Computed properties of GaAl3InBAs6 (Cm)

GaAl3InBAs6 was built from GaAl4BP6 (Cm; itself made from AlP by substitution) by replacing P by As, then replacing 25% of the Al by In in an ordered pattern.

Method
r2SCAN: meta-GGA DFT (our DFT code), gave the structure
G0W0@HSE06: many-body GW (VASP), at the r2SCAN geometry
PBEsol: plane-wave DFT (our DFT code), relaxed for itself

Computing times, on virtual CPUs of a shared Intel Xeon server
Method | k-points | One run
r2SCAN (our DFT code) | 6×4×6 | 2.3 min on 2 CPUs
PBEsol (our DFT code) | 6×4×6 | 1.7 min on 1 CPU
r2SCAN+D3(BJ) (our DFT code) | 6×4×6 | 2.9 min on 1 CPU
r2SCANh+SOC (our DFT code) | 4×3×4 | 4.2 min on 16 CPUs
HSE06 (our DFT code) | 4×3×4 | 2.4 min on 2 CPUs
G0W0@HSE06 (VASP) | 3×2×3 | not given
evGW0@r2SCAN (VASP) | 3×2×3 | not given
One run is the wall time to compute the 12-atom cell from scratch, at fixed geometry with those k-points, plus any analysis of its bands, orbitals and charges, which differs between methods. Semilocal runs correct the energies, forces and stresses of r2SCANh+SOC (our DFT code) and HSE06 (our DFT code) for a coarse k-mesh, and a single run's time leaves them out.

The G0W0@HSE06 gap is rough, as its basis and k-mesh aren't fully converged.

Structure
The crystal is monoclinic (Cm). Its primitive cell in POSCAR format:
GaAl3InBAs6
1.0
0 3.9419 0
-0.0108 0 6.5129
10.3384 -1.9709 -0.0173
B In Al As Ga
1 1 3 6 1
Direct
0.1137 0.502 0.2274
0.8891 0.9917 0.7782
0.4498 0.4994 0.8996
0.2155 0.0019 0.431
0.5633 0.0068 0.1266
0.8861 0.5958 0.7722
0.4542 0.1287 0.9085
0.209 0.6198 0.4179
0.7714 0.1201 0.5429
0.5674 0.6174 0.1347
0.1111 0.1722 0.2223
0.7693 0.4941 0.5387

Properties
Property | Method and value
Band gap (eV) | r2SCAN gives 0.58, G0W0@HSE06 gives 1.23, PBEsol gives 0.21
Formation energy (eV/atom) | r2SCAN gives −0.337, PBEsol gives −0.182
Volume per atom (Å³) | r2SCAN gives 22.12, PBEsol gives 21.93
Bulk modulus (GPa) | PBEsol gives 72

In r2SCAN the gap is direct; the valence edge is mainly As p. The self-consistent evGW0@r2SCAN in the program VASP gives a band gap of 1.12 eV. GAM in the program VASP disagrees on the formation energy, giving 0.178 eV/atom.

Stability
At 0 K, r2SCAN finds no imaginary vibration at the zone centre. Its r2SCAN energy of mixing from GaAl4BAs6 and GaIn4BAs6 in the Cm structure is +19 meV/atom.